Relaxed structures: Tm

A uniaxial stress strained pure Tm along [11-20]. Positive strain is tensile. The atoms and the rest of the lattice relaxed, so that the only stress is the imposed one.

Tm (P63/mmc), spin-polarized, relaxed in PBEsol (VASP):
{"group": "P6_3/mmc", "cell": {"a": 3.519, "c": 5.76}, "sites": [["Tm", "2c", "1/3", "2/3", 0.25]]}

Tm (P63/mmc), -1% uniaxial strain along [11-20], spin-polarized, relaxed in PBEsol (VASP):
{"group": "Cmcm", "cell": {"a": 3.485, "b": 6.147, "c": 5.772}, "sites": [["Tm", "4c", 0, 0.3372, 0.25]]}

Tm (P63/mmc), -2% uniaxial strain along [11-20], spin-polarized, relaxed in PBEsol (VASP):
{"group": "Cmcm", "cell": {"a": 3.449, "b": 6.171, "c": 5.766}, "sites": [["Tm", "4c", 0, 0.3399, 0.25]]}

Tm (P63/mmc), -3% uniaxial strain along [11-20], spin-polarized, relaxed in PBEsol (VASP):
{"group": "Cmcm", "cell": {"a": 3.414, "b": 6.193, "c": 5.771}, "sites": [["Tm", "4c", 0, 0.341, 0.25]]}

Tm (P63/mmc), -3% uniaxial strain along [11-20], other dimensions held, spin-polarized, relaxed in PBEsol (VASP):
{"group": "Cmcm", "cell": {"a": 3.414, "b": 6.096, "c": 5.762}, "sites": [["Tm", "4c", 0, 0.3382, 0.25]]}
